Relaxed structures: LaNi4Si

In LaNi4Si, every Ni atom was replaced by Co, Pd or Pt. Each began in the structure of LaNi4Si, and the atoms and the lattice relaxed within its symmetry.

LaNi4Si (Cmmm), relaxed in PBEsol (GPAW):
{"group": "Cmmm", "cell": {"a": 5.165, "b": 8.196, "c": 3.945}, "sites": [["La", "2a", 0, 0, 0], ["Ni", "4f", 0.25, 0.25, 0.5], ["Ni", "4i", 0, 0.3411, 0], ["Si", "2c", 0, 0.5, 0.5]]}

LaNi4Si (Cmmm), relaxed in AM05 (VASP):
{"group": "Cmmm", "cell": {"a": 5.154, "b": 8.163, "c": 3.942}, "sites": [["La", "2a", 0, 0, 0], ["Ni", "4f", 0.25, 0.25, 0.5], ["Ni", "4i", 0, 0.3413, 0], ["Si", "2c", 0, 0.5, 0.5]]}

LaNi4Si (Cmmm), relaxed in vdW-DF-cx (SIESTA):
{"group": "Cmmm", "cell": {"a": 5.135, "b": 8.195, "c": 3.963}, "sites": [["La", "2a", 0, 0, 0], ["Ni", "4f", 0.25, 0.25, 0.5], ["Ni", "4i", 0, 0.3392, 0], ["Si", "2c", 0, 0.5, 0.5]]}

LaPt4Si (Cmmm), unstable to distortion according to a learned potential, relaxed in AM05 (VASP):
{"group": "Cmmm", "cell": {"a": 5.625, "b": 8.693, "c": 4.293}, "sites": [["La", "2a", 0, 0, 0], ["Pt", "4f", 0.25, 0.25, 0.5], ["Pt", "4i", 0, 0.3428, 0], ["Si", "2c", 0, 0.5, 0.5]]}

LaPt4Si (Cmmm), unstable to distortion according to a learned potential, relaxed in vdW-DF-cx (SIESTA):
{"group": "Cmmm", "cell": {"a": 5.637, "b": 8.732, "c": 4.342}, "sites": [["La", "2a", 0, 0, 0], ["Pt", "4f", 0.25, 0.25, 0.5], ["Pt", "4i", 0, 0.3418, 0], ["Si", "2c", 0, 0.5, 0.5]]}

LaPt4Si (Cmmm), held on the lattice of LaNi4Si, relaxed in PBEsol (GPAW):
{"group": "Cmmm", "cell": {"a": 5.165, "b": 8.196, "c": 3.945}, "sites": [["La", "2a", 0, 0, 0], ["Pt", "4f", 0.25, 0.25, 0.5], ["Pt", "4i", 0, 0.3431, 0], ["Si", "2c", 0, 0.5, 0.5]]}
